Relaxed structures: Ba2CoWO6

In Ba2CoWO6, every Co atom was replaced by Fe, Cu, Zn or Cd. Each began in the structure of Ba2CoWO6, and the atoms and the lattice relaxed within its symmetry.

Ba2CuWO6 (Fm-3m), unstable to distortion according to a learned potential, relaxed in PBEsol (Quantum ESPRESSO):
{"group": "Fm-3m", "cell": {"a": 8.071}, "sites": [["Ba", "8c", 0.25, 0.25, 0.25], ["Cu", "4a", 0, 0, 0], ["O", "24e", 0, 0, 0.2608], ["W", "4b", 0, 0, 0.5]]}

Ba2CdWO6 (Fm-3m), held on the lattice of Ba2CoWO6, relaxed in PBEsol (Quantum ESPRESSO):
{"group": "Fm-3m", "cell": {"a": 8.034}, "sites": [["Ba", "8c", 0.25, 0.25, 0.25], ["Cd", "4a", 0, 0, 0], ["O", "24e", 0, 0, 0.2656], ["W", "4b", 0, 0, 0.5]]}
